Computed properties of Mg3TaPd4 (P4/mmm)

The starting structure is a calculated one from the Alexandria database (agm005996504).

Method
We optimised the atoms and lattice with plane-wave r2SCAN in our DFT code, keeping the symmetry. For comparison we relaxed it with PBEsol (our DFT code) and the machine-learned potential MACE-MPA-0.

Computing times, on virtual CPUs of a shared AMD EPYC server
Method | k-points | One run
r2SCAN (our DFT code) | 14×14×3 | 82 s on 1 CPU
r2SCAN (VASP) | 14×14×3 | not given
PBEsol (our DFT code) | 14×14×3 | 46 s on 1 CPU
HSE06 (our DFT code) | 13×13×3 | 2.6 min on 8 CPUs
HSE12s (our DFT code) | 13×13×3 | 77 s on 8 CPUs
MACE-MPA-0 | n/a | under 1 s on 1 CPU
One run is the wall time to compute the 8-atom cell from scratch, at fixed geometry with those k-points, plus any analysis of its bands, orbitals and charges, which differs between methods.

The density of states is a broadened average over interpolated bands, and can be 20% or more from the value at the Fermi level itself.

Properties
Property | r2SCAN | PBEsol | MACE-MPA-0
Formation energy (eV/atom) | −0.588 | −0.587 | −0.608
Volume per atom (Å³) | 15.72 | 15.53 | 16.21
Bulk modulus (GPa) | n/a | 126 | 112
Density of states at E_F (states/eV per atom) | 0.37 | 0.38 | n/a
Shear modulus (GPa) | n/a | 58 | 50
Debye temperature from elasticity (K) | n/a | 338 | 316
Highest phonon at Γ (cm⁻¹) | n/a | 299 | 270

It has no band gap in r2SCAN. It has none in HSE06 or HSE12s either. The force field EAM has no result, as it relaxes the parent to another structure.

Stability
At 0 K, PBEsol finds no imaginary vibration at the zone centre.

Structure
Tetragonal, P4/mmm (No. 123), with a = 2.952 Å, c = 14.429 Å
Mg 1a (0, 0, 0), 2g (0, 0, 0.2439)
Pd 2h (1/2, 1/2, 0.1219), 2h (1/2, 1/2, 0.3693)
Ta 1b (0, 0, 1/2)